Computed properties of MnPtSe4 (P2/m)

The starting structure is a calculated one from the Alexandria database (agm003750703).

Method
VASP relaxed the cell in r2SCAN+rVV10, with PBE PAW potentials (Mn_pv, Se, Pt), a 500 eV cutoff, Gaussian smearing of 0.02 eV. A copy was also relaxed with rev-vdW-DF2 (VASP).

Computing times, on virtual CPUs of a shared Intel Xeon server
Method | k-points | One run
r2SCAN+rVV10 (VASP) | 5×7×4 | not given
rev-vdW-DF2 (VASP) | 5×7×4 | not given
r2SCAN+rVV10+SOC (VASP) | 5×7×4 | not given
r2SCAN (VASP) | 5×7×4 | not given
SCAN+rVV10 (VASP) | 5×7×4 | not given
HSE06 (VASP) | 3×4×2 | not given
PBEsol+DMFT (w2dynamics) | 10×6×6 | 7.3 min on 8 CPUs
One run is the wall time to compute the 6-atom cell from scratch, at fixed geometry with those k-points, plus any analysis of its bands, orbitals and charges, which differs between methods. DMFT's k-points and times are for primitive cells, which can have fewer atoms, and one run covers its bands and all the iterations of its loop.

The formation energy's elemental references include antiferromagnetic fcc Mn. Bulk MnPtSe4 was computed with parallel spins. At its relaxed geometry under rev-vdW-DF2, one antiparallel start ends about 15 meV per magnetic atom higher, and no other order was tried. That test may not hold for r2SCAN+rVV10, which finds much larger moments.

Structure
The crystal is monoclinic (P2/m). Its primitive cell in POSCAR format:
MnPtSe4
1.0
5.4967 0 0.0046
0 3.6725 0
-0.0452 0 6.3121
Mn Se Pt
1 4 1
Direct
0 0 0
0.2469 0 0.6667
0.7531 0 0.3333
0.2469 0.5 0.1655
0.7531 0.5 0.8345
0 0.5 0.5

Stability
At 0 K, rev-vdW-DF2 finds no imaginary vibration at the zone centre.

Properties
Formation energy (eV/atom): r2SCAN+rVV10 gives −0.539, rev-vdW-DF2 gives −0.384
Spin moment per atom (μB): r2SCAN+rVV10 gives 0.51, rev-vdW-DF2 gives 0.45
Volume per atom (Å³): r2SCAN+rVV10 gives 21.24, rev-vdW-DF2 gives 20.53
Bulk modulus (GPa): r2SCAN+rVV10 gives 34, rev-vdW-DF2 gives 44
Shear modulus (GPa): r2SCAN+rVV10 gives 19, rev-vdW-DF2 gives 23

It has no band gap in r2SCAN+rVV10. The hybrid PBE0-1/3 in the program VASP has no result, as it ends with partly filled bands, in which exact exchange at long range can trap a run. Dynamical mean-field theory (PBEsol+DMFT in w2dynamics; U = 6 eV and J = 0.76 eV on Mn d; a static U of 3 eV on Se p) describes the paramagnet at 600 K. Such results depend on U and J, and some true Mott insulators stay metals. The paramagnet is a bad metal, in which d electrons of Mn scatter too strongly to form quasiparticles, so it has no mass enhancement. It has unscreened d moments of up to 3.5 μB.